Relaxed structures: ScInGa2O6

One point defect at a time was put into ScInGa2O6: O vacancy (next to 1 Ga); Ga vacancy (4-fold site). The perfect cell has 30 atoms. Its lattice was held, and the atoms relaxed.

ScInGa2O6 (Cm), relaxed in r2SCAN+rVV10:
{"group": "Cm", "cell": {"a": 12.639, "b": 3.185, "c": 6.051, "beta": 103.16}, "sites": [["Ga", "2a", 0.3407, 0, 0.6889], ["Ga", "2a", 0.4048, 0.5, 0.2015], ["In", "2a", 0.0883, 0, 0.8015], ["O", "2a", 0.1718, 0, 0.124], ["O", "2a", 0.1832, 0, 0.5701], ["O", "2a", 0.3326, 0.5, 0.44], ["O", "2a", 0.3384, 0.5, 0.8898], ["O", "2a", 0.4881, 0, 0.2382], ["O", "2a", 0.4914, 0, 0.7221], ["Sc", "2a", 0.1607, 0.5, 0.3239]]}

A neutral O vacancy (next to 1 Ga) in ScInGa2O6 (Cm), 30-atom cell, relaxed in HSE06:
29
Lattice="-1.4224 -3.1963 5.8893 -4.9431 -1.5982 -5.9036 6.3655 -4.7945 0.0143" pbc="T T T"
Ga -3.306 -3.307 -4.269
O 1.198 -4.795 -4.202
O -1.616 -3.145 -3.357
O -3.599 -4.856 -2.593
Sc -1.607 -4.811 -1.845
Sc -1.625 -1.6 -1.825
O 0.435 -4.767 -1.477
O 0.457 -8.008 -1.445
Ga 1.684 -6.36 -1.366
Ga -4.935 -4.787 -1.277
Ga 1.438 -3.222 -1.24
O -1.97 -3.195 -0.662
O -1.967 -6.393 -0.644
O 4.459 -4.797 -0.648
O 1.859 -6.32 0.639
O -4.525 -4.806 0.602
O 1.899 -3.252 0.597
In -1.384 -6.404 1.268
In 5.014 -4.794 1.275
In -1.432 -3.184 1.267
Ga 1.635 -7.899 1.589
O -0.305 -4.778 1.648
O -0.23 -1.614 1.655
Ga 1.57 -4.819 1.901
O -3.061 -3.253 2.535
O 3.445 -4.792 2.573
O 1.347 -6.305 3.351
Sc 3.332 -6.376 4.061
O -0.981 -4.803 4.464

A neutral O vacancy (next to 1 Ga) in ScInGa2O6 (Cm), 30-atom cell, relaxed in PBEsol:
29
Lattice="-1.3512 -3.1908 5.8867 -4.9704 -1.5954 -5.9673 6.3216 -4.7863 0.0805" pbc="T T T"
Ga -3.337 -3.302 -4.261
O 1.099 -4.783 -4.104
O -1.608 -3.143 -3.407
O -3.598 -4.824 -2.649
Sc -1.586 -4.8 -1.927
Sc -1.57 -1.599 -1.905
O 0.428 -7.983 -1.354
O 0.403 -4.771 -1.38
Ga 1.67 -6.358 -1.337
Ga -4.892 -4.768 -1.284
O 0.429 -1.605 -1.341
Ga 1.432 -3.227 -1.208
O -2.013 -3.185 -0.751
O -2.025 -6.381 -0.737
O 4.372 -4.796 -0.666
O -4.501 -4.788 0.599
O 1.897 -3.247 0.632
O 1.843 -6.311 0.659
In -1.331 -6.387 1.143
In 5.017 -4.786 1.234
In -1.386 -3.185 1.154
Ga 1.624 -7.863 1.689
O -0.248 -1.614 1.744
O -0.317 -4.77 1.752
Ga 1.583 -4.801 1.907
O -2.982 -3.244 2.492
O 3.459 -4.787 2.581
O 1.378 -6.339 3.339
Sc 3.387 -6.369 4.051

A neutral O vacancy (next to 1 Ga) in ScInGa2O6 (Cm), 30-atom cell, relaxed in r2SCAN:
29
Lattice="-1.4138 -3.1944 5.8944 -4.9401 -1.5972 -5.9152 6.3539 -4.7916 0.0208" pbc="T T T"
Ga -3.298 -3.306 -4.279
O 1.2 -4.794 -4.191
O -1.617 -3.145 -3.36
O -3.6 -4.852 -2.609
Sc -1.606 -4.807 -1.848
Sc -1.626 -1.6 -1.833
O 0.431 -4.767 -1.462
O 0.455 -7.999 -1.428
Ga 1.688 -6.356 -1.367
O 0.436 -1.607 -1.411
Ga -4.92 -4.784 -1.279
Ga 1.442 -3.222 -1.24
O -1.996 -6.391 -0.651
O 4.425 -4.792 -0.651
O -1.996 -3.193 -0.668
O 1.868 -6.311 0.634
O -4.503 -4.803 0.596
O 1.908 -3.254 0.597
In -1.38 -6.403 1.258
In 5.004 -4.791 1.271
In -1.425 -3.181 1.258
Ga 1.641 -7.89 1.591
O -0.299 -4.776 1.659
O -0.22 -1.611 1.671
Ga 1.573 -4.814 1.902
O -3.053 -3.251 2.537
O 3.44 -4.788 2.58
O 1.344 -6.307 3.341
Sc 3.333 -6.373 4.064

A neutral O vacancy (next to 1 Ga) in ScInGa2O6 (Cm), 30-atom cell, relaxed in r2SCAN+rVV10:
29
Lattice="-1.4017 -3.185 5.8864 -4.9178 -1.5925 -5.912 6.3196 -4.7774 0.0255" pbc="T T T"
Ga -3.288 -3.298 -4.255
O 1.176 -4.777 -4.166
O -1.598 -3.137 -3.358
O -3.585 -4.827 -2.618
Sc -1.59 -4.792 -1.862
Sc -1.615 -1.596 -1.845
O 0.455 -7.969 -1.4
Ga 1.689 -6.341 -1.364
O 0.432 -4.761 -1.434
O 0.437 -1.602 -1.39
Ga -4.882 -4.768 -1.266
Ga 1.444 -3.214 -1.233
O -2.018 -6.372 -0.671
O 4.377 -4.776 -0.66
O -2.005 -3.187 -0.681
O 1.871 -6.296 0.632
O -4.476 -4.787 0.609
O 1.908 -3.242 0.603
In -1.374 -6.381 1.224
In 4.977 -4.775 1.248
In -1.417 -3.173 1.234
Ga 1.628 -7.859 1.614
O -0.301 -4.764 1.671
O -0.231 -1.606 1.689
Ga 1.571 -4.798 1.889
O -3.023 -3.24 2.533
O 3.429 -4.774 2.574
O 1.338 -6.302 3.321
Sc 3.328 -6.354 4.048

A neutral Ga vacancy (4-fold site) in ScInGa2O6 (Cm), 30-atom cell, spin-polarized, relaxed in HSE06:
29
Lattice="-1.4224 -3.1963 5.8893 -4.9431 -1.5982 -5.9036 6.3655 -4.7945 0.0143" pbc="T T T"
In 0.151 -6.352 -4.418
Ga -3.314 -3.278 -4.433
O -1.835 -3.081 -3.334
O 2.711 -6.13 -2.684
O -3.618 -4.984 -2.545
O 0.221 -4.35 -2.244
Sc -1.696 -4.801 -1.761
Sc -1.717 -1.553 -1.73
O 0.45 -8.107 -1.562
O 0.39 -1.59 -1.433
Ga -4.921 -4.863 -1.256
Ga 1.329 -3.235 -1.309
O -1.973 -3.176 -0.589
O -1.91 -6.363 -0.471
O 4.444 -4.803 -0.479
O -4.44 -4.833 0.535
O 1.768 -3.296 0.525
O 2.073 -6.356 0.834
O -0.078 -7.959 1.078
In -1.367 -3.234 1.319
O -0.244 -4.877 1.534
In -1.424 -6.503 1.581
Ga 1.668 -8.029 1.789
O -0.206 -1.639 1.783
Ga 1.564 -4.805 2.015
O 3.426 -4.813 2.647
O -2.929 -3.161 2.615
O 1.341 -6.354 3.403
Sc 3.233 -6.364 4.239

A neutral Ga vacancy (4-fold site) in ScInGa2O6 (Cm), 30-atom cell, spin-polarized, relaxed in PBEsol:
29
Lattice="-1.3512 -3.1908 5.8867 -4.9704 -1.5954 -5.9673 6.3216 -4.7863 0.0805" pbc="T T T"
Ga -3.394 -3.248 -4.19
O -1.673 -3.071 -3.329
O -3.567 -1.634 -2.962
O -3.595 -4.788 -2.645
O 0.276 -4.274 -2.183
Sc -1.662 -4.773 -1.758
Sc -1.808 -1.553 -1.781
O 0.402 -8.061 -1.647
O 0.282 -1.499 -1.405
Ga -4.931 -4.783 -1.34
Ga 1.298 -3.088 -1.177
O -2.024 -3.155 -0.611
O -1.765 -6.316 -0.485
O 4.18 -4.754 -0.544
O -4.282 -4.929 0.401
O 1.766 -3.217 0.641
O -0.073 -8.139 1.005
O 2.156 -6.442 1.084
In 4.901 -4.874 1.341
In -1.419 -3.325 1.295
O -0.184 -4.877 1.521
In -1.253 -6.573 1.554
Ga 1.701 -8.23 1.668
O -0.328 -1.69 1.792
Ga 1.598 -4.761 2.061
O 3.369 -7.929 2.695
O 3.442 -4.698 2.719
O 1.374 -6.069 3.566
Sc 3.284 -6.308 4.252

A neutral Ga vacancy (4-fold site) in ScInGa2O6 (Cm), 30-atom cell, spin-polarized, relaxed in r2SCAN:
29
Lattice="-1.4138 -3.1944 5.8944 -4.9401 -1.5972 -5.9152 6.3539 -4.7916 0.0208" pbc="T T T"
Ga -3.292 -3.274 -4.469
In 0.203 -6.311 -4.345
O -1.852 -3.078 -3.321
O 2.66 -6.085 -2.696
O -3.627 -5.01 -2.556
O 0.221 -4.382 -2.279
Sc -1.724 -4.805 -1.757
Sc -1.768 -1.543 -1.708
O 0.437 -8.104 -1.57
O 0.368 -1.611 -1.449
Ga -4.941 -4.864 -1.272
Ga 1.321 -3.249 -1.325
O -1.984 -3.184 -0.58
O -1.949 -6.357 -0.461
O 4.45 -4.804 -0.418
O -4.424 -4.826 0.517
O 1.783 -3.298 0.509
O 2.09 -6.346 0.814
O -0.049 -7.912 1.026
In -1.354 -3.22 1.331
O -0.222 -4.875 1.491
In -1.431 -6.483 1.586
Ga 1.685 -7.997 1.795
O -0.174 -1.637 1.804
Ga 1.582 -4.815 1.995
O -2.912 -3.165 2.638
O 3.425 -4.823 2.665
O 1.344 -6.379 3.392
Sc 3.241 -6.372 4.28

A neutral Ga vacancy (4-fold site) in ScInGa2O6 (Cm), 30-atom cell, spin-polarized, relaxed in r2SCAN+rVV10:
29
Lattice="-1.4017 -3.185 5.8864 -4.9178 -1.5925 -5.912 6.3196 -4.7774 0.0255" pbc="T T T"
Ga -3.263 -3.267 -4.484
In 0.239 -6.266 -4.288
O -1.852 -3.067 -3.305
O 2.597 -6.043 -2.69
O 0.222 -4.397 -2.296
Sc -1.73 -4.796 -1.755
Sc -1.791 -1.535 -1.69
O 0.439 -8.069 -1.564
O 0.354 -1.622 -1.45
Ga -4.925 -4.856 -1.275
Ga 1.311 -3.255 -1.333
O -1.99 -3.181 -0.573
O -1.972 -6.339 -0.455
O 4.438 -4.794 -0.377
O -4.397 -4.808 0.511
O 1.794 -3.296 0.496
O 2.095 -6.322 0.783
O -0.034 -7.859 0.994
In -1.346 -3.199 1.333
O -0.211 -4.855 1.462
In -1.429 -6.45 1.583
Ga 1.686 -7.954 1.797
O -0.157 -1.632 1.812
Ga 1.591 -4.801 1.971
O 3.414 -4.82 2.674
O -2.89 -3.167 2.652
O 1.3 -3.416 3.349
O 1.341 -6.381 3.369
Sc 3.227 -6.359 4.298
